Monoclinic VRu2IrO8 from first principles

This crystal was modelled from Ru3IrO8 (P2/m; itself made from RuO2 by substitution) by replacing 33.3% of the Ru by V in an ordered pattern.

Method
The geometry is from LDA (our DFT code, 420 eV cutoff) under symmetry constraints. Single-point runs followed with r2SCAN (VASP). Values from the machine-learned potential PET-OMat-S follow a separate relaxation.

Computing times, on virtual CPUs of a shared Intel Xeon (Granite Rapids) server
Method | k-points | One run
LDA (our DFT code) | 7×10×4 | 3.6 min on 4 CPUs
r2SCAN (VASP) | 7×10×4 | not given
PET-OMat-S | n/a | under 1 s on 1 CPU
One run is the wall time to compute the 12-atom cell from scratch, at fixed geometry with those k-points, plus any analysis of its bands, orbitals and charges, which differs between methods.

The density of states is a broadened average over interpolated bands, and can be 20% or more from the value at the Fermi level itself. LDA often misses the gap of magnetic compounds like this one. The spins were started parallel, and another order may lie lower.

Properties
Property | Method and value
Formation energy (eV/atom) | LDA gives −1.645
Spin moment per atom (μB) | LDA gives 0.03, r2SCAN gives 0.06
Volume per atom (Å³) | LDA gives 9.96, PET-OMat-S gives 10.67
Bulk modulus (GPa) | PET-OMat-S gives 245
Density of states within 0.4 eV of E_F (states/eV per atom) | LDA gives 0.63, r2SCAN gives 0.52

It has no band gap in LDA, and the states at the Fermi level are mainly Ru d, V d and O p.

Stability
At 0 K, PET-OMat-S finds no imaginary vibration in a supercell of 48 atoms. Its LDA energy of mixing from Ru3IrO8 and V3IrO8 in the P2/m structure is +15 meV/atom.

Structure
The crystal is monoclinic (Pm). Its primitive cell in POSCAR format:
VRu2IrO8
1.0
4.4372 0 0.0063
0 3.0308 0
0.0126 0 8.8857
O V Ru Ir
8 1 2 1
Direct
0.7992 0.5 0.1011
0.2037 0.5 0.3996
0.693 0 0.3435
0.3098 0 0.1547
0.8051 0.5 0.5969
0.1931 0.5 0.9019
0.6926 0 0.8475
0.3064 0 0.6513
0.4968 0.5 0.2537
0.502 0.5 0.748
0.0007 0 0.5009
0.9977 0 0.0009